Crystal record: Mn4HgPb (P-6m2)

This crystal was built from Ru4HgPb (P-6m2; itself made from Ni2Ga by substitution) by replacing Ru by Mn.

Structure relaxed by PBEsol in the program VASP. Relaxed separately: the machine-learned potential MACE-MPA-0.

Computing times, on virtual CPUs of a shared server
Method | k-points | One run
PBEsol (VASP) | 9×9×7 | 2.8 min on 2 CPUs
MACE-MPA-0 | n/a | under 1 s on 1 CPU
One run is the wall time to compute the 6-atom cell from scratch, at fixed geometry with those k-points, plus any analysis of its bands, orbitals and charges, which differs between methods.

The density of states is a broadened average over interpolated bands, and can be 20% or more from the value at the Fermi level itself. In a related crystal, the spin moment per atom still moved on a denser k-mesh. The formation energy's elemental references include antiferromagnetic fcc Mn. Bulk Mn4HgPb was computed with parallel spins. At its relaxed geometry under PBEsol, one antiparallel start ends about 40 meV per magnetic atom lower, so the moment, gap and stability given are not the ground state's.

Property | PBEsol | MACE-MPA-0
Formation energy (eV/atom) | 0.504 | 0.433
Spin moment per atom (μB) | 2.26 | n/a
Volume per atom (Å³) | 16.30 | 17.48
Bulk modulus (GPa) | n/a | 70
Density of states at E_F (states/eV per atom) | 0.83 | n/a

It has no band gap in PBEsol, and the states at the Fermi level are mainly Mn d.

At 0 K, MACE-MPA-0 finds it unstable, with imaginary vibration at the zone centre (down to 38i cm⁻¹). In PBEsol it is unstable against its elements.

The crystal is hexagonal (P-6m2). Its primitive cell in fractional coordinates:
a, b, c = 4.534, 4.534, 5.494 Å; α, β, γ = 90°, 90°, 120°
Mn 0.6667 0.3333 0.7571
Mn 0.3333 0.6667 0
Mn 0 0 0.5
Mn 0.6667 0.3333 0.2429
Hg 0.3333 0.6667 0.5
Pb 0 0 0